Computed properties of Ga5Sb3N7As (P3m1)

Ga5Sb3N7As was built from Ga5Al3N7As (P3m1; itself made from GaN by substitution) by replacing Al by Sb.

We optimised the atoms and lattice with plane-wave r2SCAN+rVV10 in our DFT code, keeping the symmetry. We then ran the hybrid HSE06 (our DFT code) on the result. For comparison we relaxed it with rVV10 (our DFT code).

Computing times, on virtual CPUs of a shared AMD EPYC server
Method | k-points | One run
r2SCAN+rVV10 (our DFT code) | 11×11×1 | 75 s on 1 CPU
r2SCAN+rVV10 (VASP) | 11×11×1 | not given
rVV10 (our DFT code) | 11×11×1 | 46 s on 1 CPU
TASK (VASP) | 11×11×1 | not given
r2SCAN (our DFT code) | 11×11×1 | 37 s on 1 CPU
HSE06 (our DFT code) | 10×10×1 | 2.3 min on 6 CPUs
HSE12s (our DFT code) | 6×6×1 | 1.9 min on 2 CPUs
One run is the wall time to compute the 16-atom cell from scratch, at fixed geometry with those k-points, plus any analysis of its bands, orbitals and charges, which differs between methods.

An atom moved by 1.8 Å as the cell relaxed, so its bonds may not be those that it was built with. A machine-learned potential finds that this structure, once disturbed, distorts and gains at least 29 meV per atom. HSE06 tends to make a metal's bands too wide and its moments too large, so a GGA is often nearer to measurement. The density of states is a broadened average over interpolated bands, and can be 20% or more from the value at the Fermi level itself.

Property | Method and value
Formation energy (eV/atom) | r2SCAN+rVV10 gives 0.027, rVV10 gives 0.115
Volume per atom (Å³) | r2SCAN+rVV10 gives 15.82, rVV10 gives 16.40
Density of states within 0.4 eV of E_F (states/eV per atom) | r2SCAN+rVV10 gives 0.30, HSE06 gives 0.25, rVV10 gives 0.31

It has no band gap in r2SCAN+rVV10. It has none in HSE06 either.

In r2SCAN+rVV10 it is unstable against its elements.

The crystal is trigonal (P3m1). Its primitive cell in POSCAR format:
Ga5Sb3N7As
1.0
3.2418 0 0
-1.6209 2.8075 0
0 0 27.806
N Sb Ga As
7 3 5 1
Direct
0.6667 0.3333 0.2233
0.3333 0.6667 0.0676
0.6667 0.3333 0.4703
0.3333 0.6667 0.3822
0.6667 0.3333 0.7347
0.3333 0.6667 0.559
0.6667 0.3333 0.9754
0.6667 0.3333 0.1115
0.3333 0.6667 0.2603
0.6667 0.3333 0.5973
0.6667 0.3333 0.3923
0.3333 0.6667 0.4815
0.3333 0.6667 0.7372
0.6667 0.3333 0.9065
0.3333 0.6667 0.9988
0.3333 0.6667 0.8523